Relaxed structures: TlBiSe2

Biaxial strain was applied to TlBiSe2 in the (0001) plane. Positive strain is tensile. Indices refer to the conventional cell of the ordered crystal (R-3m). The atoms and the rest of the lattice relaxed, so that the only stress is the imposed one.

TlBiSe2 (R-3m), relaxed in PBEsol (GPAW):
{"group": "R-3m", "cell": {"a": 4.237, "c": 22.078}, "sites": [["Bi", "3a", 0, 0, 0], ["Se", "6c", 0, 0, 0.2587], ["Tl", "3b", 0, 0, 0.5]]}

TlBiSe2 (R-3m), -1% biaxial strain in the (0001) plane, relaxed in PBEsol (GPAW):
{"group": "R-3m", "cell": {"a": 4.195, "c": 22.332}, "sites": [["Bi", "3a", 0, 0, 0], ["Se", "6c", 0, 0, 0.2587], ["Tl", "3b", 0, 0, 0.5]]}

TlBiSe2 (R-3m), +1% biaxial strain in the (0001) plane, relaxed in PBEsol (GPAW):
{"group": "R-3m", "cell": {"a": 4.28, "c": 21.822}, "sites": [["Bi", "3a", 0, 0, 0], ["Se", "6c", 0, 0, 0.2588], ["Tl", "3b", 0, 0, 0.5]]}

TlBiSe2 (R-3m), +2% biaxial strain in the (0001) plane, relaxed in PBEsol (GPAW):
{"group": "R-3m", "cell": {"a": 4.322, "c": 21.564}, "sites": [["Bi", "3a", 0, 0, 0], ["Se", "6c", 0, 0, 0.2588], ["Tl", "3b", 0, 0, 0.5]]}

TlBiSe2 (R-3m), +2% biaxial strain in the (0001) plane, other dimensions held, relaxed in PBEsol (GPAW):
{"group": "R-3m", "cell": {"a": 4.322, "c": 22.078}, "sites": [["Bi", "3a", 0, 0, 0], ["Se", "6c", 0, 0, 0.2599], ["Tl", "3b", 0, 0, 0.5]]}
